Relaxed structures: Mg2Sn

Films of Mg2Sn with (10-10) faces were cut to different thicknesses. Each has the bulk's composition, and bare surfaces. Indices refer to the conventional cell of the ordered crystal (P-62m). On the hexagonal axes of the simpler crystal in which Mg and Sn aren't told apart, (10-10) is of the type {11-20}. The in-plane lattice was held at the bulk's, and all atoms relaxed.

The (10-10) surface of Mg2Sn (P-62m), 4.9 Å film, relaxed in LDA (VASP):
6
Lattice="5.6054 0 0 0 4.9167 0 0 0 16.2457" pbc="T T F"
Sn 0.127 0 6.606
Mg 1.737 2.458 6.552
Mg 2.862 0 8.123
Mg 4.621 2.458 8.123
Sn 0.127 0 9.64
Mg 1.737 2.458 9.694

The (10-10) surface of Mg2Sn (P-62m), 9.7 Å film, relaxed in LDA (VASP):
12
Lattice="5.6054 0 0 0 4.9167 0 0 0 21.1004" pbc="T T F"
Sn 0.007 0 6.463
Mg 1.688 2.458 6.508
Mg 2.822 0 7.927
Mg 4.579 2.458 7.941
Sn 0.131 0 9.548
Mg 1.984 2.458 9.851
Mg 4.786 2.458 11.249
Sn 2.934 0 11.553
Mg 0.02 0 13.173
Mg 1.776 2.458 13.159
Sn 2.809 0 14.637
Mg 4.491 2.458 14.592

The (10-10) surface of Mg2Sn (P-62m), 14.6 Å film, relaxed in LDA (VASP):
18
Lattice="5.6054 0 0 0 4.9167 0 0 0 25.9552" pbc="T T F"
Sn 0.032 0 6.707
Mg 1.675 2.458 6.659
Mg 2.812 0 8.086
Mg 4.545 2.458 8.072
Sn 0.053 0 9.736
Mg 1.893 2.458 9.812
Sn 2.865 0 11.273
Mg 4.722 2.458 11.339
Mg 0.074 0 12.978
Mg 1.969 2.458 12.978
Mg 4.722 2.458 14.616
Sn 2.865 0 14.682
Mg 1.893 2.458 16.143
Sn 0.053 0 16.219
Mg 2.812 0 17.869
Mg 4.545 2.458 17.884
Sn 0.032 0 19.248
Mg 1.675 2.458 19.296

The (10-10) surface of Mg2Sn (P-62m), 19.4 Å film, relaxed in LDA (VASP):
24
Lattice="5.6054 0 0 0 4.9167 0 0 0 30.81" pbc="T T F"
Mg 1.723 2.458 6.549
Sn 0.084 0 6.584
Mg 2.829 0 8.008
Mg 4.581 2.458 7.96
Sn 0.043 0 9.639
Mg 1.891 2.458 9.772
Mg 4.702 2.458 11.285
Sn 2.814 0 11.392
Mg 0.006 0 12.968
Mg 1.882 2.458 13.009
Mg 4.66 2.458 14.586
Sn 2.811 0 14.67
Sn 0.009 0 16.14
Mg 1.858 2.458 16.224
Mg 2.809 0 17.842
Mg 4.684 2.458 17.801
Sn 0.012 0 19.418
Mg 1.899 2.458 19.525
Mg 4.694 2.458 21.038
Sn 2.845 0 21.171
Mg 0.026 0 22.802
Mg 1.779 2.458 22.85
Sn 2.887 0 24.226
Mg 4.526 2.458 24.261
